Crystal record: LaRh2In2B (P4/mmm)

This crystal was built from LaCo2Ga2B (P4/mmm) by replacing Ga by In, then replacing Co by Rh.

The geometry is from r2SCAN (500 eV cutoff) under symmetry constraints. Values from the hybrid HSE06, PBEsol and the machine-learned potential PET-OMat-S follow a separate relaxation.

Computing times, on virtual CPUs of a shared Intel Xeon server
Method | k-points | One run
r2SCAN | 10×10×7 | 1.8 min on 1 CPU
PBEsol | 10×10×7 | 3.3 min on 1 CPU
r2SCAN (second run) | 10×10×7 | 77 s on 1 CPU
HSE06 | 8×8×6 | 3.4 min on 6 CPUs
PET-OMat-S | n/a | under 1 s on 1 CPU
PBEsol+DMFT (w2dynamics) | 10×10×6 | not given
One run is the wall time to compute the 6-atom cell from scratch, at fixed geometry with those k-points, plus any analysis of its bands, orbitals and charges, which differs between methods. DMFT's k-points and times are for primitive cells, which can have fewer atoms, and one run covers its bands and all the iterations of its loop.

HSE06 tends to make a metal's bands too wide and its moments too large, so a GGA is often nearer to measurement. The density of states is a broadened average over interpolated bands, and can be 20% or more from the value at the Fermi level itself.

data_LaRh2In2B
_symmetry_space_group_name_H-M 'P4/mmm'
_symmetry_Int_Tables_number 123
_cell_length_a 4.254
_cell_length_b 4.254
_cell_length_c 6.278
_cell_angle_alpha 90
_cell_angle_beta 90
_cell_angle_gamma 90
loop_
_atom_site_label
_atom_site_fract_x
_atom_site_fract_y
_atom_site_fract_z
B1 0 0 0.5
Rh1 0 0.5 0.5
In1 0.5 0.5 0.2302
La1 0 0 0

At 0 K, r2SCAN finds no imaginary vibration at the zone centre, though PBEsol finds almost no stiffness against one strain.

Property | r2SCAN | HSE06 | PBEsol | PET-OMat-S
Formation energy (eV/atom) | −0.568 | −0.651 | −0.492 | −0.477
Volume per atom (Å³) | 18.93 | 18.77 | 18.45 | 19.21
Bulk modulus (GPa) | n/a | n/a | n/a | 105
Density of states at E_F (states/eV per atom) | 0.84 | 0.48 | 0.92 | n/a
Highest phonon at Γ (cm⁻¹) | 421 | 445 | 455 | 413

It has no band gap in r2SCAN, and the states at the Fermi level are mainly Rh d and La d. It has none in HSE06 either. Dynamical mean-field theory (PBEsol+DMFT in w2dynamics; U = 4.5 eV and J = 0.67 eV on Rh d; no 4f states) describes the paramagnet at 600 K. Such results depend on U and J. The paramagnet is a Fermi liquid. It has a mass enhancement of 1.1 and no large unscreened d moment.